Relaxed structures: ScAl5N6

One point defect at a time was put into ScAl5N6: Al vacancy (site 1 of 2); Al vacancy (site 2 of 2); O interstitial. The perfect cell has 36 atoms. Its lattice was held, and the atoms relaxed.

ScAl5N6 (P31m), relaxed in HSE06:
{"group": "P31m", "cell": {"a": 5.513, "c": 4.988}, "sites": [["Al", "2b", "1/3", "2/3", 0.4978], ["Al", "3c", 0, 0.6577, 0.9993], ["N", "1a", 0, 0, 0.9155], ["N", "2b", "1/3", "2/3", 0.8785], ["N", "3c", 0, 0.6377, 0.3774], ["Sc", "1a", 0, 0, 0.4818]]}

A neutral Al vacancy (site 1 of 2) in ScAl5N6 (P31m), 36-atom cell, spin-polarized, relaxed in HSE06:
35
Lattice="5.5132 0 4.9879 -2.7566 4.7746 4.9879 -2.7566 -4.7746 4.9879" pbc="T T T"
N 0.002 0.003 0.519
Sc 0.011 0.018 2.849
N -1.021 -1.768 2.855
N 2.048 -0.017 3.119
N -1.039 1.765 3.119
Al 1.926 0.021 4.992
Al -0.945 1.678 4.992
N 0.092 0.159 5.286
N 2.755 -1.595 5.584
N -2.759 1.588 5.584
N 2.771 1.617 5.594
N 0.015 3.208 5.594
N 0.171 -3.404 5.684
N -3.034 -1.554 5.684
Sc -0.024 -0.041 7.353
Al 2.692 -1.597 7.477
Al -2.729 1.533 7.477
Al 2.742 1.608 7.485
Al 0.022 3.178 7.485
Al 0.016 -3.192 7.555
Al -2.773 -1.582 7.555
N 1.955 0.005 8.048
N -0.973 1.695 8.048
N 1.773 -3.052 8.141
N -1.003 -1.737 8.07
N -3.529 0.009 8.141
N 1.767 3.06 8.12
Al 1.843 0.056 9.916
Al -0.873 1.624 9.916
Al 1.815 -3.196 10.012
Al -0.933 -1.616 9.961
Al -3.675 -0.026 10.012
Al 1.83 3.17 10.018
N 0.003 0.006 10.412
Sc 0.003 0.005 12.543

A neutral Al vacancy (site 1 of 2) in ScAl5N6 (P31m), 36-atom cell, spin-polarized, relaxed in PBEsol:
35
Lattice="5.5231 0 4.9937 -2.7615 4.7831 4.9937 -2.7615 -4.7831 4.9937" pbc="T T T"
N 0.004 0.006 0.512
Sc 0.013 0.022 2.751
N -0.999 -1.73 2.882
N 2.04 -0.022 3.113
N -1.039 1.756 3.113
Al 1.942 0.002 4.986
Al -0.969 1.683 4.986
N 0.111 0.192 5.339
N 2.759 -1.602 5.594
N -2.767 1.588 5.594
N 2.766 1.608 5.599
N 0.009 3.199 5.599
N 0.161 -3.401 5.679
N -3.026 -1.561 5.679
Sc -0.027 -0.046 7.419
Al 0.016 -3.197 7.538
Al -2.777 -1.585 7.538
Al 2.726 -1.596 7.509
Al -2.745 1.563 7.509
Al 2.739 1.607 7.496
Al 0.022 3.175 7.496
N 1.779 -3.064 8.14
N -1.007 -1.745 8.089
N -3.542 0.009 8.14
N 1.948 0.006 8.065
N -0.969 1.69 8.065
N 1.773 3.07 8.133
Al 1.854 0.039 9.944
Al -0.894 1.626 9.944
Al 1.826 -3.185 10.018
Al -0.94 -1.629 9.977
Al -3.671 -0.011 10.018
Al 1.831 3.172 10.045
N -0.003 -0.005 10.423
Sc 0.001 0.002 12.553

A neutral Al vacancy (site 1 of 2) in ScAl5N6 (P31m), 36-atom cell, spin-polarized, relaxed in r2SCAN:
35
Lattice="5.5152 0 5.001 -2.7576 4.7763 5.001 -2.7576 -4.7763 5.001" pbc="T T T"
N 0.003 0.004 0.509
Sc 0.012 0.021 2.809
N -1.014 -1.756 2.876
N 2.05 -0.018 3.128
N -1.041 1.766 3.128
Al 1.93 0.012 4.999
Al -0.955 1.677 4.999
N 0.099 0.171 5.321
N 2.756 -1.597 5.603
N -2.761 1.588 5.603
N 2.768 1.612 5.61
N 0.012 3.203 5.61
N 0.166 -3.403 5.696
N -3.03 -1.558 5.696
Sc -0.024 -0.042 7.403
Al 2.705 -1.595 7.505
Al -2.733 1.545 7.505
Al 2.741 1.607 7.504
Al 0.021 3.177 7.504
Al 0.015 -3.193 7.562
Al -2.773 -1.584 7.562
N -1.008 -1.745 8.098
N 1.96 0.006 8.078
N -0.974 1.7 8.078
N 1.766 3.059 8.144
N 1.771 -3.05 8.159
N -3.527 0.009 8.159
Al 1.849 0.049 9.949
Al -0.882 1.626 9.949
Al 1.818 -3.19 10.03
Al -0.937 -1.622 9.988
Al -3.671 -0.021 10.03
Al 1.829 3.168 10.045
N 0.001 0.002 10.431
Sc 0.003 0.005 12.573

A neutral Al vacancy (site 2 of 2) in ScAl5N6 (P31m), 36-atom cell, spin-polarized, relaxed in HSE06:
{"group": "R3", "cell": {"a": 9.549, "c": 14.964}, "sites": [["Al", "3a", 0, 0, 0.4983], ["Al", "3a", 0, 0, 0.8315], ["Al", "9b", 0.0046, 0.6678, 0.5003], ["Al", "9b", 0.1034, 0.8871, 0.999], ["Al", "9b", 0.1056, 0.8864, 0.6659], ["Al", "9b", 0.1075, 0.8834, 0.3329], ["N", "3a", 0, 0, 0.3063], ["N", "3a", 0, 0, 0.6255], ["N", "3a", 0, 0, 0.9579], ["N", "9b", 0.001, 0.3339, 0.6384], ["N", "9b", 0.0014, 0.6677, 0.626], ["N", "9b", 0.0913, 0.88, 0.7917], ["N", "9b", 0.0944, 0.88, 0.4594], ["N", "9b", 0.0952, 0.8708, 0.1233], ["Sc", "9b", 0.0051, 0.336, 0.828]]}

A neutral Al vacancy (site 2 of 2) in ScAl5N6 (P31m), 36-atom cell, spin-polarized, relaxed in PBEsol:
{"group": "R3", "cell": {"a": 9.566, "c": 14.981}, "sites": [["Al", "3a", 0, 0, 0.4977], ["Al", "3a", 0, 0, 0.832], ["Al", "9b", 0.0002, 0.6705, 0.8336], ["Al", "9b", 0.104, 0.8874, 0.9996], ["Al", "9b", 0.106, 0.8867, 0.6657], ["Al", "9b", 0.1071, 0.8839, 0.3319], ["N", "3a", 0, 0, 0.307], ["N", "3a", 0, 0, 0.6252], ["N", "3a", 0, 0, 0.9584], ["N", "9b", 0.0008, 0.3338, 0.6379], ["N", "9b", 0.0019, 0.6678, 0.6262], ["N", "9b", 0.0924, 0.8809, 0.7918], ["N", "9b", 0.0941, 0.8793, 0.4593], ["N", "9b", 0.0965, 0.8721, 0.124], ["Sc", "9b", 0.0045, 0.336, 0.8279]]}

A neutral Al vacancy (site 2 of 2) in ScAl5N6 (P31m), 36-atom cell, spin-polarized, relaxed in r2SCAN:
{"group": "R3", "cell": {"a": 9.553, "c": 15.003}, "sites": [["Al", "3a", 0, 0, 0.165], ["Al", "3a", 0, 0, 0.4985], ["Al", "9b", 0.0041, 0.6672, 0.1671], ["Al", "9b", 0.1037, 0.8872, 0.6659], ["Al", "9b", 0.1056, 0.8864, 0.3327], ["Al", "9b", 0.1073, 0.8834, 0.9994], ["N", "3a", 0, 0, 0.292], ["N", "3a", 0, 0, 0.6247], ["N", "3a", 0, 0, 0.9733], ["N", "9b", 0.0008, 0.3337, 0.3052], ["N", "9b", 0.0016, 0.6677, 0.2925], ["N", "9b", 0.0909, 0.8799, 0.4582], ["N", "9b", 0.0934, 0.8793, 0.1258], ["N", "9b", 0.0953, 0.8708, 0.7898], ["Sc", "9b", 0.0049, 0.3361, 0.4946]]}

A neutral O interstitial in ScAl5N6 (P31m), 36-atom cell, relaxed in HSE06:
37
Lattice="5.5132 0 4.9879 -2.7566 4.7746 4.9879 -2.7566 -4.7746 4.9879" pbc="T T T"
Sc 0.047 0.081 2.993
N -0.974 -1.687 3.146
N 2.092 0.034 3.197
N -1.016 1.829 3.197
Al -0.937 -1.623 5.044
Al 1.99 0.024 5.058
Al -0.974 1.735 5.058
N 0.034 0.058 5.373
N 0.047 -3.142 5.606
N 2.763 -1.603 5.624
N -2.745 -1.53 5.606
N -2.769 1.591 5.624
N 2.823 1.623 5.62
N -0.005 3.256 5.62
O -2.4 -4.157 6.026
Al 0.033 -3.154 7.508
Al 2.793 -1.556 7.509
Al -2.748 -1.548 7.508
Al -2.744 1.641 7.509
Al 2.791 1.612 7.504
Al 0 3.223 7.504
Sc 0.017 0.03 7.588
N 1.736 3.007 8.046
N 1.784 -2.971 8.09
N -0.988 -1.711 8.108
N 2.017 0.029 8.093
N -3.465 0.06 8.09
N -0.984 1.761 8.093
Al 1.729 2.995 9.915
N 2.643 4.578 9.871
Al 1.845 -3.082 9.962
Al -0.925 -1.603 10.006
Al 1.89 0.013 9.992
Al -3.591 0.056 9.962
Al -0.934 1.643 9.992
N 0.013 0.022 10.398
Sc 0.011 0.018 12.644

A neutral O interstitial in ScAl5N6 (P31m), 36-atom cell, relaxed in PBEsol:
37
Lattice="5.5231 0 4.9937 -2.7615 4.7831 4.9937 -2.7615 -4.7831 4.9937" pbc="T T T"
Sc 0.044 0.077 2.996
N -0.975 -1.689 3.149
N 2.088 0.035 3.202
N -1.013 1.826 3.202
Al -0.939 -1.626 5.053
Al 1.988 0.025 5.069
Al -0.972 1.734 5.069
N 0.033 0.057 5.385
N 0.047 -3.151 5.608
N 2.765 -1.606 5.63
N -2.752 -1.535 5.608
N -2.773 1.591 5.63
N 2.827 1.629 5.626
N -0.003 3.262 5.626
O -2.397 -4.151 6.048
Al 0.031 -3.161 7.514
Al -2.753 -1.553 7.514
Al 2.796 -1.557 7.518
Al -2.747 1.643 7.518
Al 2.799 1.617 7.514
Al 0.001 3.232 7.514
Sc 0.017 0.029 7.588
N 1.788 -2.982 8.094
N -0.986 -1.707 8.115
N 2.012 0.031 8.101
N -3.476 0.058 8.094
N -0.979 1.758 8.101
N 1.747 3.025 8.057
Al 1.732 3 9.933
N 2.648 4.586 9.878
Al 1.848 -3.093 9.971
Al -0.925 -1.603 10.019
Al 1.889 0.012 10.005
Al -3.602 0.054 9.971
Al -0.934 1.642 10.005
N 0.013 0.022 10.421
Sc 0.013 0.023 12.653

A neutral O interstitial in ScAl5N6 (P31m), 36-atom cell, relaxed in r2SCAN:
37
Lattice="5.5152 0 5.001 -2.7576 4.7763 5.001 -2.7576 -4.7763 5.001" pbc="T T T"
Sc 0.045 0.079 2.995
N -0.977 -1.693 3.157
N 2.096 0.035 3.207
N -1.018 1.832 3.207
Al -0.937 -1.623 5.056
Al 1.988 0.024 5.069
Al -0.973 1.734 5.069
N 0.034 0.058 5.386
N 0.048 -3.142 5.623
N 2.762 -1.603 5.641
N -2.746 -1.529 5.623
N -2.77 1.59 5.641
N 2.824 1.624 5.637
N -0.006 3.257 5.637
O -2.392 -4.144 6.047
Al 0.034 -3.155 7.526
Al 2.793 -1.556 7.527
Al -2.749 -1.548 7.526
Al -2.744 1.64 7.527
Al 2.793 1.613 7.522
Al 0 3.225 7.522
Sc 0.017 0.029 7.608
N 1.784 -2.97 8.115
N -0.99 -1.715 8.133
N 2.022 0.029 8.118
N -3.464 0.06 8.115
N -0.986 1.765 8.118
N 1.736 3.007 8.073
Al 1.727 2.992 9.944
N 2.64 4.573 9.886
Al 1.849 -3.088 9.99
Al -0.926 -1.603 10.03
Al 1.892 0.012 10.016
Al -3.598 0.057 9.99
Al -0.936 1.644 10.016
N 0.013 0.022 10.42
Sc 0.012 0.02 12.669
